Relaxed structures: Cd4Zn2Se3Te3

In Cd4Zn2Se3Te3, one Cd atom in 12 (site 3 of 4) was replaced by Cu or Bi. All runs used one cell of 36 atoms, in which the atoms and the lattice relaxed.

Cu substituting for Cd (site 3 of 4) in Cd4Zn2Se3Te3 (P3m1), 1 in 12, relaxed in r2SCAN:
{"group": "P31m", "cell": {"a": 7.508, "c": 21.527}, "sites": [["Cd", "1a", 0, 0, 0.5084], ["Cd", "2b", "1/3", "2/3", 0.1612], ["Cd", "2b", "1/3", "2/3", 0.5055], ["Cd", "3c", 0, 0.3258, 0.9996], ["Cd", "3c", 0, 0.3306, 0.3411], ["Cu", "1a", 0, 0, 0.1586], ["Se", "1a", 0, 0, 0.0472], ["Se", "1a", 0, 0, 0.3851], ["Se", "2b", "1/3", "2/3", 0.0388], ["Se", "2b", "1/3", "2/3", 0.3819], ["Se", "3c", 0, 0.3349, 0.5477], ["Te", "1a", 0, 0, 0.7023], ["Te", "2b", "1/3", "2/3", 0.7035], ["Te", "3c", 0, 0.3067, 0.2095], ["Te", "3c", 0, 0.3321, 0.8676], ["Zn", "1a", 0, 0, 0.8255], ["Zn", "2b", "1/3", "2/3", 0.827], ["Zn", "3c", 0, 0.3344, 0.662]]}

Cu substituting for Cd (site 3 of 4) in Cd4Zn2Se3Te3 (P3m1), 1 in 12, relaxed in PBEsol:
{"group": "P31m", "cell": {"a": 7.44, "c": 21.346}, "sites": [["Cd", "1a", 0, 0, 0.5082], ["Cd", "2b", "1/3", "2/3", 0.1618], ["Cd", "2b", "1/3", "2/3", 0.5051], ["Cd", "3c", 0, 0.3264, 0.9997], ["Cd", "3c", 0, 0.3305, 0.3407], ["Cu", "1a", 0, 0, 0.1577], ["Se", "1a", 0, 0, 0.047], ["Se", "1a", 0, 0, 0.385], ["Se", "2b", "1/3", "2/3", 0.0392], ["Se", "2b", "1/3", "2/3", 0.3815], ["Se", "3c", 0, 0.335, 0.5475], ["Te", "1a", 0, 0, 0.7025], ["Te", "2b", "1/3", "2/3", 0.7037], ["Te", "3c", 0, 0.3053, 0.2093], ["Te", "3c", 0, 0.3321, 0.8679], ["Zn", "1a", 0, 0, 0.8257], ["Zn", "2b", "1/3", "2/3", 0.8273], ["Zn", "3c", 0, 0.3345, 0.6621]]}

Bi substituting for Cd (site 3 of 4) in Cd4Zn2Se3Te3 (P3m1), 1 in 12, relaxed in r2SCAN:
{"group": "P31m", "cell": {"a": 7.561, "c": 22.01}, "sites": [["Bi", "1a", 0, 0, 0.1474], ["Cd", "1a", 0, 0, 0.51], ["Cd", "2b", "1/3", "2/3", 0.1602], ["Cd", "2b", "1/3", "2/3", 0.5113], ["Cd", "3c", 0, 0.3344, 0.3512], ["Cd", "3c", 0, 0.3464, 0.9914], ["Se", "1a", 0, 0, 0.015], ["Se", "1a", 0, 0, 0.3886], ["Se", "2b", "1/3", "2/3", 0.0392], ["Se", "2b", "1/3", "2/3", 0.3898], ["Se", "3c", 0, 0.3323, 0.5501], ["Te", "1a", 0, 0, 0.7035], ["Te", "2b", "1/3", "2/3", 0.7008], ["Te", "3c", 0, 0.3375, 0.8622], ["Te", "3c", 0, 0.3378, 0.2198], ["Zn", "1a", 0, 0, 0.8253], ["Zn", "2b", "1/3", "2/3", 0.8211], ["Zn", "3c", 0, 0.3314, 0.662]]}

Bi substituting for Cd (site 3 of 4) in Cd4Zn2Se3Te3 (P3m1), 1 in 12, relaxed in PBEsol:
{"group": "P31m", "cell": {"a": 7.499, "c": 21.816}, "sites": [["Bi", "1a", 0, 0, 0.1498], ["Cd", "1a", 0, 0, 0.5099], ["Cd", "2b", "1/3", "2/3", 0.1589], ["Cd", "2b", "1/3", "2/3", 0.5111], ["Cd", "3c", 0, 0.3342, 0.3512], ["Cd", "3c", 0, 0.3452, 0.9914], ["Se", "1a", 0, 0, 0.0168], ["Se", "1a", 0, 0, 0.3883], ["Se", "2b", "1/3", "2/3", 0.0384], ["Se", "2b", "1/3", "2/3", 0.3894], ["Se", "3c", 0, 0.3324, 0.5499], ["Te", "1a", 0, 0, 0.7036], ["Te", "2b", "1/3", "2/3", 0.701], ["Te", "3c", 0, 0.3371, 0.8624], ["Te", "3c", 0, 0.3414, 0.2197], ["Zn", "1a", 0, 0, 0.8255], ["Zn", "2b", "1/3", "2/3", 0.8214], ["Zn", "3c", 0, 0.3315, 0.6622]]}
